Relaxed structures: MgB2

In MgB2, a fraction x of the Mg atoms was replaced by Cd. Every composition used one cell of 12 atoms with 4 of these sites, and the atoms and the lattice relaxed.

Mg3CdB8 (P6/mmm), relaxed in BEEF-vdW (VASP):
{"group": "P6/mmm", "cell": {"a": 6.195, "c": 3.618}, "sites": [["B", "2d", "1/3", "2/3", 0.5], ["B", "6m", 0.1683, 0.3365, 0.5], ["Cd", "1a", 0, 0, 0], ["Mg", "3f", 0, 0.5, 0]]}

Mg3CdB8 (P6/mmm), relaxed in HSE06 (our DFT code):
{"group": "P6/mmm", "cell": {"a": 6.179, "c": 3.587}, "sites": [["B", "2d", "1/3", "2/3", 0.5], ["B", "6m", 0.1678, 0.3355, 0.5], ["Cd", "1a", 0, 0, 0], ["Mg", "3f", 0, 0.5, 0]]}

MgCdB4 (Pmmm), relaxed in BEEF-vdW (VASP):
{"group": "Pmmm", "cell": {"a": 3.117, "b": 3.72, "c": 5.406}, "sites": [["B", "2r", 0, 0.5, 0.3381], ["B", "2t", 0.5, 0.5, 0.1664], ["Cd", "1a", 0, 0, 0], ["Mg", "1d", 0.5, 0, 0.5]]}

MgCdB4 (Pmmm), relaxed in HSE06 (our DFT code):
{"group": "Pmmm", "cell": {"a": 3.105, "b": 3.678, "c": 5.389}, "sites": [["B", "2r", 0, 0.5, 0.3377], ["B", "2t", 0.5, 0.5, 0.1655], ["Cd", "1a", 0, 0, 0], ["Mg", "1d", 0.5, 0, 0.5]]}

MgCd3B8 (P6/mmm), relaxed in BEEF-vdW (VASP):
{"group": "P6/mmm", "cell": {"a": 6.271, "c": 3.831}, "sites": [["B", "2d", "1/3", "2/3", 0.5], ["B", "6m", 0.1657, 0.3313, 0.5], ["Cd", "3f", 0, 0.5, 0], ["Mg", "1a", 0, 0, 0]]}

MgCd3B8 (P6/mmm), relaxed in HSE06 (our DFT code):
{"group": "P6/mmm", "cell": {"a": 6.254, "c": 3.759}, "sites": [["B", "2d", "1/3", "2/3", 0.5], ["B", "6m", 0.1663, 0.3326, 0.5], ["Cd", "3f", 0, 0.5, 0], ["Mg", "1a", 0, 0, 0]]}

CdB2 (P6/mmm), relaxed in r2SCAN (our DFT code):
{"group": "P6/mmm", "cell": {"a": 3.139, "c": 3.89}, "sites": [["B", "2d", "1/3", "2/3", 0.5], ["Cd", "1a", 0, 0, 0]]}

CdB2 (P6/mmm), relaxed in BEEF-vdW (VASP) (doubtful: it relaxed to a cell whose proportions differ from the given one's by over 8%):
{"group": "P6/mmm", "cell": {"a": 3.104, "c": 4.184}, "sites": [["B", "2d", "1/3", "2/3", 0.5], ["Cd", "1a", 0, 0, 0]]}

CdB2 (P6/mmm), relaxed in HSE06 (our DFT code):
{"group": "P6/mmm", "cell": {"a": 3.142, "c": 3.849}, "sites": [["B", "2d", "1/3", "2/3", 0.5], ["Cd", "1a", 0, 0, 0]]}
